Relaxed structures: La2MnRh3Sb4

One point defect at a time was put into La2MnRh3Sb4: Sb-on-Rh antisite (4-fold site); Sb vacancy (site 3 of 3). The perfect cell has 30 atoms. Its lattice was held, and the atoms relaxed.

La2MnRh3Sb4 (P-4m2), spin-polarized, relaxed in PBEsol:
{"group": "P-4m2", "cell": {"a": 4.508, "c": 10.535}, "sites": [["La", "2g", 0, 0.5, 0.7499], ["Mn", "1a", 0, 0, 0], ["Rh", "1b", 0.5, 0.5, 0], ["Rh", "2g", 0, 0.5, 0.3785], ["Sb", "1c", 0.5, 0.5, 0.5], ["Sb", "1d", 0, 0, 0.5], ["Sb", "2g", 0, 0.5, 0.1328]]}

La2MnRh3Sb4 (P-4m2), spin-polarized, relaxed in r2SCAN:
{"group": "P-4m2", "cell": {"a": 4.559, "c": 10.688}, "sites": [["La", "2g", 0, 0.5, 0.7468], ["Mn", "1a", 0, 0, 0], ["Rh", "1b", 0.5, 0.5, 0], ["Rh", "2g", 0, 0.5, 0.3816], ["Sb", "1c", 0.5, 0.5, 0.5], ["Sb", "1d", 0, 0, 0.5], ["Sb", "2g", 0, 0.5, 0.1364]]}

A neutral Sb-on-Rh antisite (4-fold site) in La2MnRh3Sb4 (P-4m2), 30-atom cell, spin-polarized, relaxed in PBEsol:
{"group": "C222", "cell": {"a": 6.375, "b": 19.125, "c": 10.535}, "sites": [["La", "4k", 0.25, 0.25, 0.2572], ["La", "8l", 0.2388, 0.0838, 0.7421], ["Mn", "2b", 0, 0.5, 0], ["Mn", "4g", 0, 0.1641, 0], ["Rh", "4g", 0, 0.3247, 0], ["Rh", "4k", 0.25, 0.25, 0.6195], ["Rh", "8l", 0.2496, 0.0829, 0.3815], ["Sb", "2a", 0, 0, 0], ["Sb", "2c", 0, 0.5, 0.5], ["Sb", "2d", 0, 0, 0.5], ["Sb", "4h", 0, 0.167, 0.5], ["Sb", "4h", 0, 0.3333, 0.5], ["Sb", "4k", 0.25, 0.25, 0.8628], ["Sb", "8l", 0.2118, 0.407, 0.1428]]}

A neutral Sb-on-Rh antisite (4-fold site) in La2MnRh3Sb4 (P-4m2), 30-atom cell, spin-polarized, relaxed in r2SCAN:
{"group": "C222", "cell": {"a": 6.447, "b": 19.341, "c": 10.688}, "sites": [["La", "4k", 0.25, 0.25, 0.2607], ["La", "8l", 0.2384, 0.0838, 0.7394], ["Mn", "2b", 0, 0.5, 0], ["Mn", "4g", 0, 0.1661, 0], ["Rh", "4g", 0, 0.3235, 0], ["Rh", "4k", 0.25, 0.25, 0.6161], ["Rh", "8l", 0.2497, 0.4172, 0.3839], ["Sb", "2a", 0, 0, 0], ["Sb", "2c", 0, 0.5, 0.5], ["Sb", "2d", 0, 0, 0.5], ["Sb", "4h", 0, 0.1667, 0.5], ["Sb", "4h", 0, 0.3334, 0.5], ["Sb", "4k", 0.25, 0.25, 0.8587], ["Sb", "8l", 0.2099, 0.4056, 0.1457]]}

A neutral Sb vacancy (site 3 of 3) in La2MnRh3Sb4 (P-4m2), 30-atom cell, spin-polarized, relaxed in PBEsol:
29
Lattice="-4.5078 -4.5078 0 -4.5077 9.0155 0 0 0 -10.5347" pbc="T T T"
Rh -2.254 2.254 -10.502
Sb -6.762 4.508 -9.282
Sb -2.224 -0.036 -9.209
Sb -2.284 4.544 -9.209
La -4.502 -2.268 -8.007
La -4.514 2.267 -8.007
La -4.508 6.762 -7.938
Rh -2.186 -0.064 -6.583
Rh -6.762 4.508 -6.603
Rh -2.321 4.572 -6.583
Sb -4.508 0 -5.375
Sb -2.254 2.254 -5.358
Sb -6.804 2.276 -5.176
Sb -4.524 4.566 -5.163
Sb -6.72 6.739 -5.176
Sb -4.491 8.957 -5.163
Rh -4.545 -2.215 -3.988
Rh -4.471 2.215 -3.988
La -6.703 0.001 -2.642
La -2.313 -0.001 -2.642
La -6.762 4.508 -2.605
Rh -4.508 6.762 -2.454
Sb -4.509 -2.354 -1.34
Sb -4.506 2.354 -1.34
Mn -4.505 5.243 -0.363
Mn -4.51 8.28 -0.363
Rh -6.964 2.238 -0.224
Rh -6.559 6.777 -0.224
Mn -4.508 0 -0.043

A neutral Sb vacancy (site 3 of 3) in La2MnRh3Sb4 (P-4m2), 30-atom cell, spin-polarized, relaxed in r2SCAN:
29
Lattice="-4.5588 -4.5588 0 -4.5588 9.1176 0 0 0 -10.6882" pbc="T T T"
Rh -2.279 2.279 -10.651
Sb -6.838 4.559 -9.376
Sb -2.226 -0.012 -9.303
Sb -2.333 4.571 -9.303
La -4.537 -2.298 -8.103
La -4.58 2.298 -8.103
La -4.559 6.838 -8.017
Rh -6.838 4.559 -6.66
Rh -2.216 -0.061 -6.649
Rh -2.343 4.62 -6.649
Sb -4.559 0 -5.453
Sb -2.279 2.279 -5.44
Sb -6.86 2.302 -5.264
Sb -6.816 6.815 -5.264
Sb -4.574 4.602 -5.247
Sb -4.543 9.074 -5.247
Rh -4.605 -2.234 -4.087
Rh -4.513 2.234 -4.087
La -6.795 0.026 -2.716
La -2.323 -0.026 -2.716
La -6.838 4.559 -2.656
Rh -4.559 6.838 -2.573
Sb -4.596 -2.378 -1.414
Sb -4.522 2.378 -1.414
Mn -4.561 5.374 -0.367
Mn -4.557 8.302 -0.367
Rh -6.969 2.243 -0.179
Rh -6.707 6.875 -0.179
Mn -4.559 0 -0.046
